Relaxed structures: Na3Ag2F5

Films of Na3Ag2F5 with (010) faces were cut to different thicknesses. Each has the bulk's composition, and bare surfaces. The in-plane lattice was held at the bulk's, and all atoms relaxed.

The (010) surface of Na3Ag2F5 (Immm), 4.9 Å film, relaxed in PBE (VASP):
20
Lattice="17.4326 0 0 0 3.3776 0 0 0 15.4258" pbc="T T F"
F 8.716 0 6.401
Ag 6.887 1.689 6.361
Ag 10.545 1.689 6.361
F 5.065 0 6.502
F 12.368 0 6.502
F 1.704 0 6.557
F 15.729 0 6.557
Na 3.386 1.689 6.6
Na 14.046 1.689 6.6
Na 0 1.689 6.682
Na 8.716 0 8.744
Na 5.33 0 8.825
Na 12.103 0 8.825
F 3.652 1.689 8.924
F 7.012 1.689 8.869
F 10.42 1.689 8.869
F 13.781 1.689 8.924
F 0 1.689 9.025
Ag 1.829 0 9.065
Ag 15.604 0 9.065

The (010) surface of Na3Ag2F5 (Immm), 7.3 Å film, relaxed in PBE (VASP):
30
Lattice="17.4326 0 0 0 3.3776 0 0 0 17.8515" pbc="T T F"
Ag 6.913 1.689 6.407
Ag 10.52 1.689 6.407
F 1.73 0 6.496
F 5.103 0 6.526
F 8.716 0 6.5
F 12.33 0 6.526
F 15.702 0 6.496
Na 0 1.689 6.606
Na 3.459 1.689 6.597
Na 13.974 1.689 6.597
Ag 1.839 0 8.926
Na 5.345 0 8.926
Na 8.716 0 8.926
Na 12.087 0 8.926
Ag 15.593 0 8.926
F 0 1.689 8.926
F 3.725 1.689 8.926
F 7.022 1.689 8.926
F 10.41 1.689 8.926
F 13.708 1.689 8.926
Na 0 1.689 11.245
F 5.103 0 11.326
F 12.33 0 11.326
Na 3.459 1.689 11.254
Na 13.974 1.689 11.254
F 1.73 0 11.356
F 8.716 0 11.351
F 15.702 0 11.356
Ag 6.913 1.689 11.445
Ag 10.52 1.689 11.445

The (010) surface of Na3Ag2F5 (Immm), 9.7 Å film, relaxed in PBE (VASP):
40
Lattice="17.4326 0 0 0 3.3776 0 0 0 20.2773" pbc="T T F"
Ag 6.902 1.689 6.394
Ag 10.531 1.689 6.394
F 1.723 0 6.496
F 5.094 0 6.53
F 8.716 0 6.496
F 12.339 0 6.53
F 15.71 0 6.496
Na 0 1.689 6.624
Na 3.44 1.689 6.601
Na 13.993 1.689 6.601
Ag 1.824 0 8.934
Na 5.295 0 8.933
Na 8.716 0 8.901
Na 12.138 0 8.933
Ag 15.609 0 8.934
F 3.695 1.689 8.934
F 7.003 1.689 8.909
F 10.429 1.689 8.909
F 13.738 1.689 8.934
F 0 1.689 8.97
F 5.022 0 11.344
F 8.716 0 11.307
F 12.411 0 11.344
Na 3.422 1.689 11.344
Ag 6.892 1.689 11.343
Ag 10.54 1.689 11.343
Na 14.011 1.689 11.344
F 1.713 0 11.368
F 15.72 0 11.368
Na 0 1.689 11.377
Na 5.276 0 13.676
Na 8.716 0 13.653
Na 12.156 0 13.676
F 3.623 1.689 13.747
F 13.81 1.689 13.747
F 0 1.689 13.782
F 6.994 1.689 13.782
F 10.439 1.689 13.782
Ag 1.815 0 13.883
Ag 15.618 0 13.883
